Triclinic CaTiPbO5 from first principles

CaTiPbO5 was modelled from CaGe2O5 (P-1) by replacing Ge by Ti, then replacing 50% of the Ti by Pb in an ordered pattern.

How was it computed?
Quantum ESPRESSO relaxed the cell in PBEsol, with GBRV 1.5 ultrasoft PBEsol pseudopotentials, cutoffs of 40 Ry for the orbitals and 320 Ry for the density, and Gaussian smearing of 0.02 eV. That geometry also served for the hybrid HSE06 (VASP). A copy was also relaxed with the machine-learned potential MACE-MPA-0+D3(BJ).

Computing times, on virtual CPUs of a shared Intel Xeon server
Method | k-points | One run
PBEsol (Quantum ESPRESSO) | 5×5×4 | 3.1 min on 8 CPUs
r2SCAN (VASP) | 5×5×4 | not given
M08-HX (VASP) | 3×3×2 | not given
HSE06 (VASP) | 3×3×2 | not given
MACE-MPA-0+D3(BJ) | n/a | 1 s on 1 CPU
One run is the wall time to compute the 16-atom cell from scratch, at fixed geometry with those k-points, plus any analysis of its bands, orbitals and charges, which differs between methods.

Spin-orbit coupling is left out of the properties listed below, though the crystal holds Pb.

Where are the atoms?
Triclinic, P-1 (No. 2), with a = 5.251 Å, b = 6.195 Å, c = 7.389 Å, α = 108.8°, β = 92.8°, γ = 113.0°
O 2i (0.166, 0.020, 0.261), 2i (0.965, 0.318, 0.118), 2i (0.315, 0.336, 0.637), 2i (0.755, 0.151, 0.458), 2i (0.619, 0.812, 0.017)
Ca 2i (0.320, 0.701, 0.217)
Ti 1a (0, 0, 0), 1b (0, 0, 1/2)
Pb 2i (0.623, 0.288, 0.264)

What does the calculation predict?
Band gap (eV): PBEsol gives 1.23, HSE06 gives 2.65
Formation energy (eV/atom): PBEsol gives −2.286, MACE-MPA-0+D3(BJ) gives −2.430
Volume per atom (Å³): PBEsol gives 12.82, MACE-MPA-0+D3(BJ) gives 12.87
Bulk modulus (GPa): MACE-MPA-0+D3(BJ) gives 139

In PBEsol the gap is indirect; the valence edge is mainly O p; the conduction edge is mainly O p and Pb s. M08-HX typically makes a semiconductor's gap 2.1 eV too wide. The hybrid M08-HX in the program VASP disagrees on the band gap, giving 5.69 eV.

What is known of its stability?
At 0 K, MACE-MPA-0+D3(BJ) finds it unstable, with imaginary vibration at the zone centre (down to 76i cm⁻¹).